Relaxed structures: K3Sb

In K3Sb, every Sb atom was replaced by P or Bi. Each began in the structure of K3Sb, and the atoms and the lattice relaxed within its symmetry.

K3Sb (P63/mmc), relaxed in PBE (GPAW):
{"group": "P6_3/mmc", "cell": {"a": 6.108, "c": 10.843}, "sites": [["K", "2b", 0, 0, 0.25], ["K", "4f", "1/3", "2/3", 0.5811], ["Sb", "2c", "1/3", "2/3", 0.25]]}

K3P (P63/mmc), relaxed in PBE (GPAW):
{"group": "P6_3/mmc", "cell": {"a": 5.728, "c": 10.127}, "sites": [["K", "2b", 0, 0, 0.25], ["K", "4f", "1/3", "2/3", 0.5784], ["P", "2c", "1/3", "2/3", 0.25]]}

K3Bi (P63/mmc), relaxed in PBE (GPAW):
{"group": "P6_3/mmc", "cell": {"a": 6.224, "c": 11.058}, "sites": [["Bi", "2c", "1/3", "2/3", 0.25], ["K", "2b", 0, 0, 0.25], ["K", "4f", "1/3", "2/3", 0.5808]]}

K3Bi (P63/mmc), held on the lattice of K3Sb, relaxed in PBE (GPAW):
{"group": "P6_3/mmc", "cell": {"a": 6.108, "c": 10.843}, "sites": [["Bi", "2c", "1/3", "2/3", 0.25], ["K", "2b", 0, 0, 0.25], ["K", "4f", "1/3", "2/3", 0.5817]]}
